Cubic Cu4Br3Cl from first principles

Cu4Br3Cl was modelled from AgBr (Fm-3m) by replacing 25% of the Br by Cl in an ordered pattern, then replacing Ag by Cu.

Method
GPAW relaxed the cell in PBE, with GPAW's PBE PAW data sets, plane waves to 550 eV, Gaussian smearing of 0.02 eV. That geometry also served for the hybrid HSE06 (VASP). A copy was also relaxed with the machine-learned potential PET-MAD-S 1.6.

Computing times, on virtual CPUs of a shared server
Method | k-points | One run
PBE (GPAW) | 6×6×6 | 1.9 min on 2 CPUs
r2SCAN (VASP) | 6×6×6 | not given
HSE06 (VASP) | 3×3×3 | not given
PET-MAD-S 1.6 | n/a | under 1 s on 1 CPU
One run is the wall time to compute the 8-atom cell from scratch, at fixed geometry with those k-points, plus any analysis of its bands, orbitals and charges, which differs between methods.

A machine-learned potential finds that this structure, once disturbed, distorts and gains at least 150 meV per atom. The HSE06 k-mesh misses a band edge, which was reached by a step of 0.40 eV along the PBE bands. The formation energy's elemental references include the Br2 molecule.

Structure
The crystal is cubic (Pm-3m). Its primitive cell in POSCAR format:
Cu4Br3Cl
1.0
5.3584 0 0
0 5.3584 0
0 0 5.3584
Cl Br Cu
1 3 4
Direct
0.5 0.5 0.5
0 0.5 0
0.5 0 0
0 0 0.5
0 0 0
0.5 0 0.5
0 0.5 0.5
0.5 0.5 0

Properties
Band gap (eV): PBE gives 0.00, HSE06 gives 1.82
Formation energy (eV/atom): PBE gives −0.165, PET-MAD-S 1.6 gives −0.301
Volume per atom (Å³): PBE gives 19.23, PET-MAD-S 1.6 gives 18.39
Bulk modulus (GPa): PBE gives 53, PET-MAD-S 1.6 gives 66

It has no band gap in PBE.

Stability
At 0 K, PBE finds it unstable, with imaginary vibration at the zone centre (down to 64i cm⁻¹).